Relaxed structures: VRhSb

Hydrostatic pressure was applied to VRhSb. The atoms and the lattice relaxed at each pressure.

VRhSb (F-43m), spin-polarized, relaxed in TM (VASP):
{"group": "F-43m", "cell": {"a": 6.016}, "sites": [["Rh", "4c", 0.25, 0.25, 0.25], ["Sb", "4b", 0, 0, 0.5], ["V", "4a", 0, 0, 0]]}

VRhSb (F-43m), spin-polarized, relaxed in SCAN (VASP):
{"group": "F-43m", "cell": {"a": 6.01}, "sites": [["Rh", "4c", 0.25, 0.25, 0.25], ["Sb", "4b", 0, 0, 0.5], ["V", "4a", 0, 0, 0]]}

VRhSb (F-43m), spin-polarized, relaxed in HSE06 (our DFT code):
{"group": "F-43m", "cell": {"a": 6.08}, "sites": [["Rh", "4c", 0.25, 0.25, 0.25], ["Sb", "4b", 0, 0, 0.5], ["V", "4a", 0, 0, 0]]}

VRhSb (F-43m), at 2.5 GPa, spin-polarized, relaxed in r2SCAN (our DFT code):
{"group": "F-43m", "cell": {"a": 6.014}, "sites": [["Rh", "4c", 0.25, 0.25, 0.25], ["Sb", "4b", 0, 0, 0.5], ["V", "4a", 0, 0, 0]]}

VRhSb (F-43m), at 2.5 GPa, spin-polarized, relaxed in PBEsol (our DFT code):
{"group": "F-43m", "cell": {"a": 5.971}, "sites": [["Rh", "4c", 0.25, 0.25, 0.25], ["Sb", "4b", 0, 0, 0.5], ["V", "4a", 0, 0, 0]]}

VRhSb (F-43m), at 2.5 GPa, spin-polarized, relaxed in LDA (Quantum ESPRESSO):
{"group": "F-43m", "cell": {"a": 5.93}, "sites": [["Rh", "4c", 0.25, 0.25, 0.25], ["Sb", "4b", 0, 0, 0.5], ["V", "4a", 0, 0, 0]]}

VRhSb (F-43m), at 2.5 GPa, spin-polarized, relaxed in TM (VASP):
{"group": "F-43m", "cell": {"a": 5.985}, "sites": [["Rh", "4c", 0.25, 0.25, 0.25], ["Sb", "4b", 0, 0, 0.5], ["V", "4a", 0, 0, 0]]}

VRhSb (F-43m), at 2.5 GPa, spin-polarized, relaxed in SCAN (VASP):
{"group": "F-43m", "cell": {"a": 5.979}, "sites": [["Rh", "4c", 0.25, 0.25, 0.25], ["Sb", "4b", 0, 0, 0.5], ["V", "4a", 0, 0, 0]]}

VRhSb (F-43m), at 2.5 GPa, spin-polarized, relaxed in HSE06 (our DFT code):
{"group": "F-43m", "cell": {"a": 6.039}, "sites": [["Rh", "4c", 0.25, 0.25, 0.25], ["Sb", "4b", 0, 0, 0.5], ["V", "4a", 0, 0, 0]]}

VRhSb (F-43m), at 5 GPa, spin-polarized, relaxed in r2SCAN (our DFT code):
{"group": "F-43m", "cell": {"a": 5.985}, "sites": [["Rh", "4c", 0.25, 0.25, 0.25], ["Sb", "4b", 0, 0, 0.5], ["V", "4a", 0, 0, 0]]}

VRhSb (F-43m), at 5 GPa, spin-polarized, relaxed in PBEsol (our DFT code):
{"group": "F-43m", "cell": {"a": 5.944}, "sites": [["Rh", "4c", 0.25, 0.25, 0.25], ["Sb", "4b", 0, 0, 0.5], ["V", "4a", 0, 0, 0]]}

VRhSb (F-43m), at 5 GPa, spin-polarized, relaxed in LDA (Quantum ESPRESSO):
{"group": "F-43m", "cell": {"a": 5.904}, "sites": [["Rh", "4c", 0.25, 0.25, 0.25], ["Sb", "4b", 0, 0, 0.5], ["V", "4a", 0, 0, 0]]}

VRhSb (F-43m), at 5 GPa, spin-polarized, relaxed in TM (VASP):
{"group": "F-43m", "cell": {"a": 5.958}, "sites": [["Rh", "4c", 0.25, 0.25, 0.25], ["Sb", "4b", 0, 0, 0.5], ["V", "4a", 0, 0, 0]]}

VRhSb (F-43m), at 5 GPa, spin-polarized, relaxed in SCAN (VASP):
{"group": "F-43m", "cell": {"a": 5.951}, "sites": [["Rh", "4c", 0.25, 0.25, 0.25], ["Sb", "4b", 0, 0, 0.5], ["V", "4a", 0, 0, 0]]}

VRhSb (F-43m), at 5 GPa, spin-polarized, relaxed in HSE06 (our DFT code):
{"group": "F-43m", "cell": {"a": 5.986}, "sites": [["Rh", "4c", 0.25, 0.25, 0.25], ["Sb", "4b", 0, 0, 0.5], ["V", "4a", 0, 0, 0]]}

VRhSb (F-43m), at 7.5 GPa, spin-polarized, relaxed in r2SCAN (our DFT code):
{"group": "F-43m", "cell": {"a": 5.958}, "sites": [["Rh", "4c", 0.25, 0.25, 0.25], ["Sb", "4b", 0, 0, 0.5], ["V", "4a", 0, 0, 0]]}

VRhSb (F-43m), at 7.5 GPa, spin-polarized, relaxed in PBEsol (our DFT code):
{"group": "F-43m", "cell": {"a": 5.918}, "sites": [["Rh", "4c", 0.25, 0.25, 0.25], ["Sb", "4b", 0, 0, 0.5], ["V", "4a", 0, 0, 0]]}

VRhSb (F-43m), at 7.5 GPa, spin-polarized, relaxed in LDA (Quantum ESPRESSO):
{"group": "F-43m", "cell": {"a": 5.88}, "sites": [["Rh", "4c", 0.25, 0.25, 0.25], ["Sb", "4b", 0, 0, 0.5], ["V", "4a", 0, 0, 0]]}

VRhSb (F-43m), at 7.5 GPa, spin-polarized, relaxed in TM (VASP):
{"group": "F-43m", "cell": {"a": 5.931}, "sites": [["Rh", "4c", 0.25, 0.25, 0.25], ["Sb", "4b", 0, 0, 0.5], ["V", "4a", 0, 0, 0]]}

VRhSb (F-43m), at 7.5 GPa, spin-polarized, relaxed in SCAN (VASP):
{"group": "F-43m", "cell": {"a": 5.925}, "sites": [["Rh", "4c", 0.25, 0.25, 0.25], ["Sb", "4b", 0, 0, 0.5], ["V", "4a", 0, 0, 0]]}

VRhSb (F-43m), at 7.5 GPa, spin-polarized, relaxed in HSE06 (our DFT code):
{"group": "F-43m", "cell": {"a": 5.956}, "sites": [["Rh", "4c", 0.25, 0.25, 0.25], ["Sb", "4b", 0, 0, 0.5], ["V", "4a", 0, 0, 0]]}
